TiRhAl4 (Cmmm)

This crystal was built from TiCuAl4 (Cccm; itself made from Al2Cu by substitution) by replacing Cu by Rh.

Our DFT code relaxed the cell in r2SCAN, with our DFT code's soft PAW datasets, plane waves to 500 eV, Gaussian smearing of 0.1 eV. A copy was also relaxed with the hybrid HSE06 (our DFT code), PBEsol (our DFT code) and the hybrid HISS+SOC (our DFT code).

Computing times, on virtual CPUs of a shared AMD EPYC server
Method | k-points | One run
r2SCAN (our DFT code) | 8×8×9 | 45 s on 1 CPU
r2SCAN (VASP) | 8×8×9 | not given
PBEsol (our DFT code) | 8×8×9 | 28 s on 1 CPU
r2SCAN+SOC (our DFT code) | 8×8×9 | 69 s on 1 CPU
MS1 (VASP) | 8×8×9 | not given
HSE06 (our DFT code) | 7×7×7 | 34 s on 4 CPUs
HISS+SOC (our DFT code) | 7×7×7 | 97 s on 12 CPUs
One run is the wall time to compute the 6-atom cell from scratch, at fixed geometry with those k-points, plus any analysis of its bands, orbitals and charges, which differs between methods.

A machine-learned potential finds that this structure, once disturbed, distorts and gains at least 107 meV per atom. HSE06 tends to make a metal's bands too wide and its moments too large, so a GGA is often nearer to measurement. HISS+SOC tends to make a metal's bands too wide and its moments too large, so a GGA is often nearer to measurement. HISS is a doubly range-separated hybrid on PBE, with exact exchange only at middle range. The density of states is a broadened average over interpolated bands, and can be 20% or more from the value at the Fermi level itself.

The crystal is orthorhombic (Cmmm). Its primitive cell in JSON:
{"lattice_angstrom": [[2.7667, -4.5269, 0.0], [2.7667, 4.5269, 0.0], [0.0, 0.0, 4.3935]], "species": ["Al", "Al", "Al", "Al", "Ti", "Rh"], "fractional": [[0.7403, 0.7403, 0.0], [0.0, 0.5, 0.5], [0.2597, 0.2597, 0.0], [0.5, 0.0, 0.5], [0.0, 0.0, 0.5], [0.5, 0.5, 0.5]]}

Property | r2SCAN | HSE06 | PBEsol | HISS+SOC
Formation energy (eV/atom) | −0.325 | −0.394 | −0.279 | n/a
Volume per atom (Å³) | 18.34 | 18.27 | 18.10 | 18.14
Density of states at E_F (states/eV per atom) | 0.64 | 0.37 | 0.71 | 0.27
Highest phonon at Γ (cm⁻¹) | n/a | 417 | 410 | n/a

It has no band gap in r2SCAN. It has none in HSE06 or HISS+SOC either.

At 0 K, PBEsol finds a vibration that is very soft or unstable.